Relaxed structures: Na

In pure Na, every Na atom was replaced by Li or Ag. Each began in the structure of Na, and the atoms and the lattice relaxed within its symmetry.

Na (Im-3m), relaxed in optB88-vdW (CP2K):
{"group": "Im-3m", "cell": {"a": 4.171}, "sites": [["Na", "2a", 0, 0, 0]]}

Li (Im-3m), relaxed in optB88-vdW (CP2K):
{"group": "Im-3m", "cell": {"a": 3.433}, "sites": [["Li", "2a", 0, 0, 0]]}
